Relaxed structures: Ag5Pb2O6

In Ag5Pb2O6, one Ag atom in 10 (3-fold site) was replaced by Na, Cu or Au. All runs used one cell of 26 atoms, in which the atoms and the lattice relaxed.

Cu substituting for Ag (3-fold site) in Ag5Pb2O6 (P-31m), 1 in 10, relaxed in PBEsol (VASP):
{"group": "P31m", "cell": {"a": 5.882, "c": 12.774}, "sites": [["Ag", "1a", 0, 0, 0.3481], ["Ag", "1a", 0, 0, 0.6553], ["Ag", "1a", 0, 0, 0.8759], ["Ag", "3c", 0, 0.5013, 0.7611], ["Ag", "3c", 0, 0.533, 0.2618], ["Cu", "1a", 0, 0, 0.1257], ["O", "3c", 0, 0.3743, 0.4098], ["O", "3c", 0, 0.3781, 0.9149], ["O", "3c", 0, 0.6256, 0.607], ["O", "3c", 0, 0.6697, 0.1093], ["Pb", "2b", "1/3", "2/3", 0.0141], ["Pb", "2b", "1/3", "2/3", 0.5087]]}

Au substituting for Ag (3-fold site) in Ag5Pb2O6 (P-31m), 1 in 10, relaxed in PBEsol (VASP):
{"group": "P31m", "cell": {"a": 5.911, "c": 12.872}, "sites": [["Ag", "1a", 0, 0, 0.3696], ["Ag", "1a", 0, 0, 0.6507], ["Ag", "1a", 0, 0, 0.8712], ["Ag", "3c", 0, 0.4837, 0.2577], ["Ag", "3c", 0, 0.4998, 0.7588], ["Au", "1a", 0, 0, 0.1527], ["O", "3c", 0, 0.3741, 0.413], ["O", "3c", 0, 0.3759, 0.9114], ["O", "3c", 0, 0.6242, 0.1066], ["O", "3c", 0, 0.6256, 0.6066], ["Pb", "2b", "1/3", "2/3", 0.0086], ["Pb", "2b", "1/3", "2/3", 0.5092]]}
